Trigonal LaMgAuAg from first principles

LaMgAuAg was derived from BaMgAuAg (R3m) by replacing Ba by La.

We optimised the atoms and lattice with plane-wave r2SCAN in our DFT code, keeping the symmetry. For comparison we relaxed it with the hybrid HSE06 (our DFT code).

Computing times, on virtual CPUs of a shared Intel Xeon server
Method | k-points | One run
r2SCAN (our DFT code) | 9×9×9 | 94 s on 1 CPU
MS-PBEl (VASP) | 9×9×9 | not given
LAK (VASP) | 9×9×9 | not given
HSEsol (our DFT code) | 7×7×7 | 77 s on 4 CPUs
HSE06 (our DFT code) | 7×7×7 | 72 s on 4 CPUs
One run is the wall time to compute the 4-atom cell from scratch, at fixed geometry with those k-points, plus any analysis of its bands, orbitals and charges, which differs between methods.

The plasma energy is the unscreened one, from the bands' slopes on the Fermi surface, which was sampled on a fine grid of its own, and not on the k-mesh. It is not the plasmon's energy, which is shifted by transitions between bands. Among metals that have been measured, Drude fits to optical data mostly come within 10% of such values for simple and noble metals. They are up to about 40% lower for transition metals and their compounds, and lower still for strongly correlated ones. The mean over directions is a root mean square, and can be far from the value in any one direction: here the values in the basal plane and along c differ by a factor of up to 1.5. Spin-orbit coupling can matter with Au: in tests on metals with 5d elements, it lowered the plasma energy by 5% typically and 17% at most. The resistivity is only the part that phonons cause in a perfect, ordered crystal, by the Boltzmann equation with harmonic phonons and no thermal expansion. In tests, half of 74 compounds measured 1.1 to 2 times r2SCAN's value, or 1.2 to 2.1 times PBEsol's, in part from their defects. A quarter measured more, carbides often several times as much, and a few about a third less than was computed. Spin-orbit coupling is left out, and can matter with Au: in tests with Ta, W, Re, Ir and Pt, leaving it out put the resistivity 4 to 36% low. The mean over directions is the inverse of the mean conductivity, and is near a polycrystal's value. HSE06 tends to make a metal's bands too wide and its moments too large, so a GGA is often nearer to measurement.

Property | Method and value
Formation energy (eV/atom) | r2SCAN gives −0.544, HSE06 gives −0.539
Volume per atom (Å³) | r2SCAN gives 23.67, HSE06 gives 23.91
Resistivity from phonons at 300 K (mean over directions), in μΩ cm | r2SCAN gives 22.3
Drude plasma energy (mean over directions), in eV | r2SCAN gives 5.06

It has no band gap in r2SCAN. It has none in HSEsol or HSE06 either.

At 0 K, r2SCAN finds no imaginary vibration in a supercell of 108 atoms.

Trigonal, R3m (No. 160, hexagonal axes), with a = 4.776 Å, c = 14.378 Å
Mg 3a (0, 0, 0.4926)
Ag 3a (0, 0, 0.2161)
La 3a (0, 0, 0.9999)
Au 3a (0, 0, 0.7845)